Computed properties of Pt2MgCoO4 (P2/m)

Pt2MgCoO4 was built from Pt2HgCoO4 (P2/m; itself made from PtCoO2 by substitution) by replacing Hg by Mg.

Method
Structure relaxed by PBEsol in a DFT program. Also run on that structure: r2SCAN. Relaxed separately: the machine-learned potential MACE-MPA-0.

Computing times, on virtual CPUs of a shared Intel Xeon (Granite Rapids) server
Method | k-points | One run
PBEsol | 7×13×6 | 1.8 min on 4 CPUs
r2SCAN | 7×13×6 | 2.7 min on 4 CPUs
MACE-MPA-0 | n/a | under 1 s on 1 CPU
One run is the wall time to compute the 8-atom cell from scratch, at fixed geometry with those k-points, plus any analysis of its bands, orbitals and charges, which differs between methods.

The density of states is a broadened average over interpolated bands, and can be 20% or more from the value at the Fermi level itself. In a related crystal, the density of states at E_F still moved on a denser k-mesh. PBEsol often misses the gap of magnetic compounds like this one. The spins were started parallel, and another order may lie lower. The k-mesh alone can make changes of about 3% in the density of states, so its trend here is hardly resolved. A review of the runs doubts the density of states, as the average over energy may be far from the value at the Fermi level itself, and can even change the other way.

Structure
{"space_group": "P2/m (No. 10)", "abc_angstrom": [4.947, 2.839, 6.213], "angles": [90, 105.59, 90], "sites": [["O", "2m", 0.0945, 0, 0.3309], ["O", "2n", 0.6297, 0.5, 0.3259], ["Co", "1f", 0, 0.5, 0.5], ["Pt", "1a", 0, 0, 0], ["Pt", "1e", 0.5, 0.5, 0], ["Mg", "1g", 0.5, 0, 0.5]]}

Stability
At 0 K, MACE-MPA-0 finds no imaginary vibration in a supercell of 32 atoms.

Properties
Formation energy (eV/atom): PBEsol gives −1.242
Spin moment per atom (μB): PBEsol gives 0.03, r2SCAN gives 0.08
Volume per atom (Å³): PBEsol gives 10.51, MACE-MPA-0 gives 11.14
Bulk modulus (GPa): MACE-MPA-0 gives 130
Density of states at E_F (states/eV per atom): PBEsol gives 0.60, r2SCAN gives 0.48

It has no band gap in PBEsol, and the states at the Fermi level are mainly Pt d, Co d and O p.